Relaxed structures: SmRu2Ge2

Films of SmRu2Ge2 with (100) faces were cut to different thicknesses. Each has the bulk's composition, and bare surfaces. The in-plane lattice was held at the bulk's, and all atoms relaxed.

SmRu2Ge2 (I4/mmm), spin-polarized, relaxed in PBEsol (VASP):
{"group": "I4/mmm", "cell": {"a": 4.218, "c": 10.045}, "sites": [["Ge", "4e", 0, 0, 0.3684], ["Ru", "4d", 0, 0.5, 0.25], ["Sm", "2a", 0, 0, 0]]}

SmRu2Ge2 (I4/mmm), spin-polarized, relaxed in r2SCAN (our DFT code):
{"group": "I4/mmm", "cell": {"a": 4.275, "c": 10.053}, "sites": [["Ge", "4e", 0, 0, 0.3646], ["Ru", "4d", 0, 0.5, 0.25], ["Sm", "2a", 0, 0, 0]]}

The (100) surface of SmRu2Ge2 (I4/mmm), 4.2 Å film, spin-polarized, relaxed in PBEsol (VASP) (doubtful):
10
Lattice="10.0448 0 0 0 4.2183 0 0 0 15.1091" pbc="T T F"
Ge 1.3 2.109 6.146
Ge 8.744 2.109 6.146
Ru 2.446 0 6.825
Ru 7.599 0 6.825
Sm 5.022 2.109 6.869
Sm 0 0 8.24
Ru 2.577 2.109 8.284
Ru 7.468 2.109 8.284
Ge 3.722 0 8.963
Ge 6.323 0 8.963
